Relaxed structures: CaPd4Ge2

In CaPd4Ge2, one Pd atom in 16 was replaced by Li, Ag or Au. All runs used one cell of 28 atoms, in which the atoms and the lattice relaxed.

CaPd4Ge2 (P42/mnm), relaxed in r2SCAN+rVV10:
{"group": "P4_2/mnm", "cell": {"a": 7.875, "c": 3.829}, "sites": [["Ca", "2a", 0, 0, 0], ["Ge", "4f", 0.2253, 0.7747, 0.5], ["Pd", "8i", 0.077, 0.3284, 0.5]]}

CaPd4Ge2 (P42/mnm), relaxed in HSE06:
{"group": "P4_2/mnm", "cell": {"a": 7.949, "c": 3.811}, "sites": [["Ca", "2a", 0, 0, 0], ["Ge", "4f", 0.2267, 0.7733, 0.5], ["Pd", "8i", 0.0761, 0.3261, 0.5]]}

Li substituting for Pd in CaPd4Ge2 (P42/mnm), 1 in 16, relaxed in r2SCAN:
28
Lattice="0 0 7.7055 7.8603 -0.008 0 -0.008 7.9408 0" pbc="T T T"
Pd 4.545 1.312 0
Ge 2.196 2.123 0
Pd 6.452 3.367 0
Li 1.089 4.554 0
Ge 5.701 5.757 0
Pd 3.243 6.488 0
Ca 0.004 7.937 0
Ge 6.097 1.787 1.917
Pd 0.628 2.635 1.886
Ca 3.942 3.969 1.929
Pd 7.277 5.324 1.934
Pd 5.282 7.312 1.923
Pd 2.587 0.614 1.955
Ge 1.774 6.184 1.959
Ca 7.839 0.028 3.853
Pd 4.562 1.353 3.853
Ge 2.17 2.208 3.853
Pd 6.533 3.348 3.853
Pd 1.393 4.581 3.853
Ge 5.695 5.751 3.853
Pd 3.335 6.601 3.853
Ge 1.774 6.184 5.747
Pd 2.587 0.614 5.75
Ge 6.097 1.787 5.788
Pd 0.628 2.635 5.819
Ca 3.942 3.969 5.777
Pd 7.277 5.324 5.771
Pd 5.282 7.312 5.782

Li substituting for Pd in CaPd4Ge2 (P42/mnm), 1 in 16, relaxed in PBEsol:
28
Lattice="0 0 7.7507 7.742 -0.0101 0 -0.0101 7.8341 0" pbc="T T T"
Ca 0.009 0.004 0
Pd 4.487 1.268 0
Ge 2.161 2.109 0
Pd 6.373 3.303 0
Li 1.067 4.515 0
Ge 5.608 5.676 0
Pd 3.18 6.431 0
Ge 6.008 1.758 1.929
Pd 0.634 2.625 1.901
Ca 3.885 3.915 1.944
Pd 7.148 5.222 1.942
Pd 5.179 7.198 1.934
Pd 2.564 0.618 1.957
Ge 1.74 6.098 1.967
Ca 7.724 0.022 3.875
Pd 4.507 1.307 3.875
Ge 2.144 2.174 3.875
Pd 6.457 3.286 3.875
Pd 1.349 4.531 3.875
Ge 5.608 5.67 3.875
Pd 3.266 6.536 3.875
Pd 2.564 0.618 5.794
Ge 6.008 1.758 5.822
Pd 0.634 2.625 5.849
Ca 3.885 3.915 5.807
Pd 7.148 5.222 5.808
Ge 1.74 6.098 5.784
Pd 5.179 7.198 5.817

Li substituting for Pd in CaPd4Ge2 (P42/mnm), 1 in 16, relaxed in r2SCAN+rVV10:
28
Lattice="0 0 7.6965 7.8116 -0.0103 0 -0.0103 7.8967 0" pbc="T T T"
Ca 0.013 0 0
Pd 4.518 1.295 0
Ge 2.183 2.124 0
Pd 6.419 3.341 0
Li 1.082 4.536 0
Ge 5.663 5.721 0
Pd 3.22 6.459 0
Pd 2.573 0.612 1.948
Ge 6.061 1.773 1.916
Pd 0.628 2.63 1.886
Ca 3.917 3.945 1.927
Pd 7.226 5.284 1.932
Pd 5.242 7.267 1.92
Ge 1.759 6.147 1.953
Ca 7.793 0.023 3.848
Pd 4.534 1.336 3.848
Ge 2.159 2.193 3.848
Pd 6.497 3.323 3.848
Pd 1.377 4.557 3.848
Ge 5.655 5.715 3.848
Pd 3.307 6.572 3.848
Pd 2.573 0.612 5.749
Ge 1.759 6.147 5.744
Ge 6.061 1.773 5.781
Pd 0.628 2.63 5.81
Ca 3.917 3.945 5.77
Pd 7.226 5.284 5.764
Pd 5.242 7.267 5.776

Li substituting for Pd in CaPd4Ge2 (P42/mnm), 1 in 16, relaxed in HSE06:
28
Lattice="0 0 7.6476 7.9062 -0.01 0 -0.01 7.9746 0" pbc="T T T"
Pd 4.571 1.317 0
Ge 2.223 2.061 0
Pd 6.453 3.4 0
Li 1.09 4.552 0
Ge 5.714 5.809 0
Pd 3.255 6.519 0
Ca -0.005 7.961 0
Pd 0.633 2.64 1.835
Ge 6.126 1.811 1.901
Ca 3.964 3.983 1.919
Pd 7.325 5.364 1.896
Pd 5.326 7.353 1.926
Pd 2.593 0.605 1.977
Ge 1.793 6.201 1.955
Ca 7.876 0.035 3.824
Pd 4.584 1.386 3.824
Ge 2.15 2.227 3.824
Pd 6.583 3.362 3.824
Pd 1.397 4.597 3.824
Ge 5.76 5.774 3.824
Pd 3.376 6.591 3.824
Pd 2.593 0.605 5.671
Ge 6.126 1.811 5.746
Ca 3.964 3.983 5.728
Ge 1.793 6.201 5.692
Pd 5.326 7.353 5.722
Pd 0.633 2.64 5.813
Pd 7.325 5.364 5.752

Ag substituting for Pd in CaPd4Ge2 (P42/mnm), 1 in 16, relaxed in r2SCAN:
28
Lattice="0 0 7.705 7.8948 -0.0074 0 -0.0074 7.9719 0" pbc="T T T"
Pd 4.571 1.341 0
Ge 2.199 2.074 0
Pd 6.484 3.386 0
Ag 1.284 4.566 0
Ge 5.697 5.783 0
Pd 3.279 6.576 0
Ca 7.875 7.945 0
Ge 6.114 1.794 1.919
Pd 0.614 2.594 1.905
Ca 3.951 3.983 1.932
Pd 7.286 5.366 1.933
Pd 5.302 7.351 1.927
Pd 2.61 0.615 1.972
Ge 1.775 6.233 1.989
Ca 7.859 0.038 3.852
Pd 4.575 1.374 3.852
Ge 2.166 2.218 3.852
Pd 6.551 3.363 3.852
Pd 1.371 4.593 3.852
Ge 5.733 5.77 3.852
Pd 3.367 6.596 3.852
Pd 2.61 0.615 5.733
Ge 1.775 6.233 5.716
Ge 6.114 1.794 5.786
Pd 0.614 2.594 5.8
Ca 3.951 3.983 5.773
Pd 7.286 5.366 5.772
Pd 5.302 7.351 5.778

Ag substituting for Pd in CaPd4Ge2 (P42/mnm), 1 in 16, relaxed in PBEsol:
28
Lattice="0 0 7.7617 7.7735 -0.0054 0 -0.0053 7.8528 0" pbc="T T T"
Pd 4.513 1.297 0
Ge 2.16 2.059 0
Pd 6.409 3.318 0
Ag 1.261 4.522 0
Ge 5.613 5.692 0
Pd 3.221 6.512 0
Ca 7.754 7.832 0
Ge 6.022 1.766 1.934
Pd 0.619 2.587 1.926
Ca 3.89 3.926 1.947
Pd 7.161 5.253 1.949
Pd 5.202 7.225 1.938
Pd 2.587 0.623 1.975
Ge 1.744 6.14 1.998
Ca 7.741 0.037 3.881
Pd 4.519 1.322 3.881
Ge 2.139 2.18 3.881
Pd 6.471 3.298 3.881
Pd 1.334 4.538 3.881
Ge 5.644 5.684 3.881
Pd 3.3 6.528 3.881
Pd 2.587 0.623 5.787
Ge 6.022 1.766 5.828
Pd 0.619 2.587 5.836
Ca 3.89 3.926 5.814
Pd 7.161 5.253 5.813
Ge 1.744 6.14 5.764
Pd 5.202 7.225 5.824

Ag substituting for Pd in CaPd4Ge2 (P42/mnm), 1 in 16, relaxed in r2SCAN+rVV10:
28
Lattice="0 0 7.6912 7.8471 -0.0081 0 -0.0081 7.9303 0" pbc="T T T"
Pd 4.545 1.326 0
Ge 2.185 2.072 0
Pd 6.451 3.363 0
Ag 1.277 4.548 0
Ge 5.663 5.749 0
Pd 3.258 6.552 0
Ca 7.828 7.905 0
Ge 6.078 1.782 1.916
Pd 0.613 2.591 1.903
Ca 3.925 3.962 1.928
Pd 7.239 5.326 1.93
Pd 5.266 7.309 1.922
Pd 2.596 0.615 1.965
Ge 1.761 6.201 1.983
Ca 7.813 0.036 3.846
Pd 4.549 1.356 3.846
Ge 2.156 2.205 3.846
Pd 6.515 3.342 3.846
Pd 1.359 4.571 3.846
Ge 5.696 5.737 3.846
Pd 3.343 6.57 3.846
Pd 2.596 0.615 5.727
Ge 1.761 6.201 5.708
Ge 6.078 1.782 5.775
Pd 0.613 2.591 5.788
Ca 3.925 3.962 5.763
Pd 7.239 5.326 5.761
Pd 5.266 7.309 5.769

Ag substituting for Pd in CaPd4Ge2 (P42/mnm), 1 in 16, relaxed in HSE06:
28
Lattice="0 0 7.6484 7.934 -0.0058 0 -0.0058 8.0111 0" pbc="T T T"
Pd 4.588 1.359 0
Ge 2.213 2.046 0
Pd 6.496 3.418 0
Ag 1.299 4.58 0
Ge 5.727 5.832 0
Pd 3.293 6.605 0
Ca 7.914 7.98 0
Ge 6.134 1.818 1.903
Pd 0.613 2.589 1.873
Ca 3.971 4.003 1.919
Pd 7.33 5.411 1.912
Pd 5.34 7.397 1.918
Pd 2.616 0.608 1.978
Ge 1.797 6.259 1.986
Ca 7.889 0.048 3.824
Pd 4.595 1.402 3.824
Ge 2.154 2.226 3.824
Pd 6.584 3.385 3.824
Pd 1.388 4.607 3.824
Ge 5.785 5.809 3.824
Pd 3.403 6.601 3.824
Pd 2.616 0.608 5.67
Ge 6.134 1.818 5.745
Ca 3.971 4.003 5.729
Pd 7.33 5.411 5.736
Ge 1.797 6.259 5.662
Pd 5.34 7.397 5.731
Pd 0.613 2.589 5.775

Au substituting for Pd in CaPd4Ge2 (P42/mnm), 1 in 16, relaxed in r2SCAN:
28
Lattice="0 0 7.7023 7.9023 -0.0037 0 -0.0037 7.9621 0" pbc="T T T"
Pd 4.576 1.354 0
Ge 2.193 2.075 0
Pd 6.509 3.384 0
Au 1.37 4.556 0
Ge 5.701 5.784 0
Pd 3.307 6.605 0
Ca 7.879 7.941 0
Ge 6.121 1.797 1.922
Pd 0.612 2.59 1.909
Ca 3.947 3.979 1.926
Pd 7.29 5.36 1.92
Pd 5.308 7.347 1.932
Pd 2.608 0.612 1.971
Ge 1.771 6.216 1.98
Ca 7.869 0.035 3.851
Pd 4.574 1.379 3.851
Ge 2.163 2.21 3.851
Pd 6.551 3.366 3.851
Pd 1.359 4.586 3.851
Ge 5.748 5.763 3.851
Pd 3.368 6.574 3.851
Pd 2.608 0.612 5.732
Ge 1.771 6.216 5.723
Ge 6.121 1.797 5.78
Pd 0.612 2.59 5.793
Ca 3.947 3.979 5.776
Pd 7.29 5.36 5.782
Pd 5.308 7.347 5.771

Au substituting for Pd in CaPd4Ge2 (P42/mnm), 1 in 16, relaxed in PBEsol:
28
Lattice="0 0 7.7619 7.7841 -0.0031 0 -0.0031 7.8405 0" pbc="T T T"
Pd 4.522 1.31 0
Ge 2.157 2.054 0
Pd 6.439 3.314 0
Au 1.319 4.51 0
Ge 5.619 5.686 0
Pd 3.244 6.525 0
Ca 7.76 7.82 0
Ge 6.03 1.767 1.937
Pd 0.617 2.579 1.932
Ca 3.887 3.921 1.942
Pd 7.168 5.248 1.943
Pd 5.208 7.218 1.939
Pd 2.591 0.621 1.974
Ge 1.742 6.125 1.994
Ca 7.753 0.035 3.881
Pd 4.52 1.325 3.881
Ge 2.139 2.172 3.881
Pd 6.473 3.298 3.881
Pd 1.323 4.531 3.881
Ge 5.657 5.677 3.881
Pd 3.304 6.506 3.881
Pd 2.591 0.621 5.788
Ge 6.03 1.767 5.825
Pd 0.617 2.579 5.83
Ca 3.887 3.921 5.82
Pd 7.168 5.248 5.819
Ge 1.742 6.125 5.768
Pd 5.208 7.218 5.823

Au substituting for Pd in CaPd4Ge2 (P42/mnm), 1 in 16, relaxed in r2SCAN+rVV10:
28
Lattice="0 0 7.6895 7.8573 -0.0036 0 -0.0036 7.9187 0" pbc="T T T"
Pd 4.552 1.34 0
Ge 2.18 2.071 0
Pd 6.48 3.361 0
Au 1.356 4.537 0
Ge 5.669 5.747 0
Pd 3.287 6.574 0
Ca 7.834 7.898 0
Ge 6.087 1.785 1.919
Pd 0.61 2.584 1.909
Ca 3.924 3.958 1.923
Pd 7.247 5.322 1.919
Pd 5.274 7.303 1.926
Pd 2.597 0.613 1.963
Ge 1.759 6.185 1.975
Ca 7.827 0.033 3.845
Pd 4.549 1.362 3.845
Ge 2.155 2.197 3.845
Pd 6.517 3.344 3.845
Pd 1.347 4.564 3.845
Ge 5.713 5.73 3.845
Pd 3.346 6.547 3.845
Pd 2.597 0.613 5.727
Ge 1.759 6.185 5.714
Ge 6.087 1.785 5.77
Pd 0.61 2.584 5.781
Ca 3.924 3.958 5.767
Pd 7.247 5.322 5.771
Pd 5.274 7.303 5.763

Au substituting for Pd in CaPd4Ge2 (P42/mnm), 1 in 16, relaxed in HSE06:
28
Lattice="0 0 7.6405 7.9392 -0.0038 0 -0.0038 8.0032 0" pbc="T T T"
Pd 4.592 1.369 0
Ge 2.206 2.062 0
Pd 6.521 3.414 0
Au 1.375 4.573 0
Ge 5.732 5.833 0
Pd 3.32 6.626 0
Ca 7.917 7.981 0
Ge 6.139 1.82 1.906
Pd 0.611 2.587 1.878
Ca 3.966 3.999 1.912
Pd 7.332 5.404 1.897
Pd 5.343 7.394 1.922
Pd 2.611 0.605 1.969
Ge 1.79 6.239 1.972
Ca 7.9 0.04 3.82
Pd 4.59 1.408 3.82
Ge 2.152 2.215 3.82
Pd 6.579 3.389 3.82
Pd 1.373 4.6 3.82
Ge 5.795 5.801 3.82
Pd 3.398 6.582 3.82
Pd 2.611 0.605 5.672
Ge 6.139 1.82 5.735
Ca 3.966 3.999 5.729
Pd 7.332 5.404 5.744
Ge 1.79 6.239 5.669
Pd 5.343 7.394 5.719
Pd 0.611 2.587 5.763
